Relaxed structures: Cd5HgSe3Te3

In Cd5HgSe3Te3, one Se atom in 9 (site 1 of 3) was replaced by P, S or I. All runs used one cell of 36 atoms, in which the atoms and the lattice relaxed.

Cd5HgSe3Te3 (P3m1), relaxed in r2SCAN (VASP):
{"group": "P3m1", "cell": {"a": 4.496, "c": 22.038}, "sites": [["Cd", "1b", "1/3", "2/3", 0.6583], ["Cd", "1b", "1/3", "2/3", 0.9912], ["Cd", "1c", "2/3", "1/3", 0.1676], ["Cd", "1c", "2/3", "1/3", 0.5028], ["Cd", "1c", "2/3", "1/3", 0.8351], ["Hg", "1b", "1/3", "2/3", 0.3441], ["Se", "1b", "1/3", "2/3", 0.5377], ["Se", "1b", "1/3", "2/3", 0.8706], ["Se", "1c", "2/3", "1/3", 0.3817], ["Te", "1b", "1/3", "2/3", 0.2152], ["Te", "1c", "2/3", "1/3", 0.0392], ["Te", "1c", "2/3", "1/3", 0.7062]]}

P substituting for Se (site 1 of 3) in Cd5HgSe3Te3 (P3m1), 1 in 9, relaxed in r2SCAN (VASP):
{"group": "P31m", "cell": {"a": 7.73, "c": 22.149}, "sites": [["Cd", "1a", 0, 0, 0.0173], ["Cd", "1a", 0, 0, 0.3407], ["Cd", "2b", "1/3", "2/3", 0.0119], ["Cd", "2b", "1/3", "2/3", 0.342], ["Cd", "3c", 0, 0.3146, 0.1598], ["Cd", "3c", 0, 0.3326, 0.4971], ["Cd", "3c", 0, 0.3342, 0.8343], ["Hg", "1a", 0, 0, 0.6569], ["Hg", "2b", "1/3", "2/3", 0.6559], ["P", "1a", 0, 0, 0.1295], ["Se", "1a", 0, 0, 0.4613], ["Se", "2b", "1/3", "2/3", 0.1308], ["Se", "2b", "1/3", "2/3", 0.4621], ["Se", "3c", 0, 0.3329, 0.6179], ["Te", "1a", 0, 0, 0.7848], ["Te", "2b", "1/3", "2/3", 0.7842], ["Te", "3c", 0, 0.331, 0.9608], ["Te", "3c", 0, 0.3347, 0.292]]}

P substituting for Se (site 1 of 3) in Cd5HgSe3Te3 (P3m1), 1 in 9, relaxed in PBEsol (VASP):
{"group": "P31m", "cell": {"a": 7.657, "c": 21.95}, "sites": [["Cd", "1a", 0, 0, 0.0172], ["Cd", "1a", 0, 0, 0.3403], ["Cd", "2b", "1/3", "2/3", 0.0118], ["Cd", "2b", "1/3", "2/3", 0.3418], ["Cd", "3c", 0, 0.3153, 0.1599], ["Cd", "3c", 0, 0.3325, 0.4971], ["Cd", "3c", 0, 0.3342, 0.8345], ["Hg", "1a", 0, 0, 0.657], ["Hg", "2b", "1/3", "2/3", 0.656], ["P", "1a", 0, 0, 0.1297], ["Se", "1a", 0, 0, 0.4609], ["Se", "2b", "1/3", "2/3", 0.1309], ["Se", "2b", "1/3", "2/3", 0.462], ["Se", "3c", 0, 0.3329, 0.618], ["Te", "1a", 0, 0, 0.785], ["Te", "2b", "1/3", "2/3", 0.7843], ["Te", "3c", 0, 0.3306, 0.9609], ["Te", "3c", 0, 0.3349, 0.2916]]}

S substituting for Se (site 1 of 3) in Cd5HgSe3Te3 (P3m1), 1 in 9, relaxed in r2SCAN (VASP):
{"group": "P31m", "cell": {"a": 7.769, "c": 21.989}, "sites": [["Cd", "1a", 0, 0, 0.0129], ["Cd", "1a", 0, 0, 0.3425], ["Cd", "2b", "1/3", "2/3", 0.0093], ["Cd", "2b", "1/3", "2/3", 0.3398], ["Cd", "3c", 0, 0.3233, 0.1632], ["Cd", "3c", 0, 0.3316, 0.8334], ["Cd", "3c", 0, 0.3347, 0.4969], ["Hg", "1a", 0, 0, 0.6549], ["Hg", "2b", "1/3", "2/3", 0.6569], ["S", "1a", 0, 0, 0.1292], ["Se", "1a", 0, 0, 0.4629], ["Se", "2b", "1/3", "2/3", 0.13], ["Se", "2b", "1/3", "2/3", 0.4608], ["Se", "3c", 0, 0.3343, 0.6182], ["Te", "1a", 0, 0, 0.7843], ["Te", "2b", "1/3", "2/3", 0.7859], ["Te", "3c", 0, 0.331, 0.9621], ["Te", "3c", 0, 0.3312, 0.2924]]}

S substituting for Se (site 1 of 3) in Cd5HgSe3Te3 (P3m1), 1 in 9, relaxed in PBEsol (VASP):
{"group": "P31m", "cell": {"a": 7.693, "c": 21.844}, "sites": [["Cd", "1a", 0, 0, 0.0136], ["Cd", "1a", 0, 0, 0.3429], ["Cd", "2b", "1/3", "2/3", 0.0099], ["Cd", "2b", "1/3", "2/3", 0.3399], ["Cd", "3c", 0, 0.323, 0.1634], ["Cd", "3c", 0, 0.3316, 0.8337], ["Cd", "3c", 0, 0.3349, 0.4969], ["Hg", "1a", 0, 0, 0.6538], ["Hg", "2b", "1/3", "2/3", 0.6558], ["S", "1a", 0, 0, 0.1294], ["Se", "1a", 0, 0, 0.463], ["Se", "2b", "1/3", "2/3", 0.1302], ["Se", "2b", "1/3", "2/3", 0.4607], ["Se", "3c", 0, 0.3343, 0.6183], ["Te", "1a", 0, 0, 0.7839], ["Te", "2b", "1/3", "2/3", 0.7855], ["Te", "3c", 0, 0.3309, 0.962], ["Te", "3c", 0, 0.331, 0.2922]]}

I substituting for Se (site 1 of 3) in Cd5HgSe3Te3 (P3m1), 1 in 9, relaxed in r2SCAN (VASP):
{"group": "P31m", "cell": {"a": 7.876, "c": 22.146}, "sites": [["Cd", "1a", 0, 0, 0.3441], ["Cd", "1a", 0, 0, 0.9908], ["Cd", "2b", "1/3", "2/3", 0.0058], ["Cd", "2b", "1/3", "2/3", 0.3472], ["Cd", "3c", 0, 0.3319, 0.4995], ["Cd", "3c", 0, 0.3357, 0.8273], ["Cd", "3c", 0, 0.3756, 0.1722], ["Hg", "1a", 0, 0, 0.6535], ["Hg", "2b", "1/3", "2/3", 0.6508], ["I", "1a", 0, 0, 0.1292], ["Se", "1a", 0, 0, 0.4632], ["Se", "2b", "1/3", "2/3", 0.1274], ["Se", "2b", "1/3", "2/3", 0.4657], ["Se", "3c", 0, 0.3323, 0.6198], ["Te", "1a", 0, 0, 0.7853], ["Te", "2b", "1/3", "2/3", 0.7828], ["Te", "3c", 0, 0.3355, 0.2978], ["Te", "3c", 0, 0.3398, 0.9584]]}

I substituting for Se (site 1 of 3) in Cd5HgSe3Te3 (P3m1), 1 in 9, relaxed in PBEsol (VASP):
{"group": "P31m", "cell": {"a": 7.802, "c": 21.911}, "sites": [["Cd", "1a", 0, 0, 0.3441], ["Cd", "1a", 0, 0, 0.9918], ["Cd", "2b", "1/3", "2/3", 0.0058], ["Cd", "2b", "1/3", "2/3", 0.3471], ["Cd", "3c", 0, 0.3319, 0.4987], ["Cd", "3c", 0, 0.3354, 0.8275], ["Cd", "3c", 0, 0.3725, 0.1718], ["Hg", "1a", 0, 0, 0.6534], ["Hg", "2b", "1/3", "2/3", 0.6511], ["I", "1a", 0, 0, 0.1293], ["Se", "1a", 0, 0, 0.4636], ["Se", "2b", "1/3", "2/3", 0.1274], ["Se", "2b", "1/3", "2/3", 0.4661], ["Se", "3c", 0, 0.3324, 0.6201], ["Te", "1a", 0, 0, 0.7848], ["Te", "2b", "1/3", "2/3", 0.7827], ["Te", "3c", 0, 0.3354, 0.2979], ["Te", "3c", 0, 0.3397, 0.9581]]}
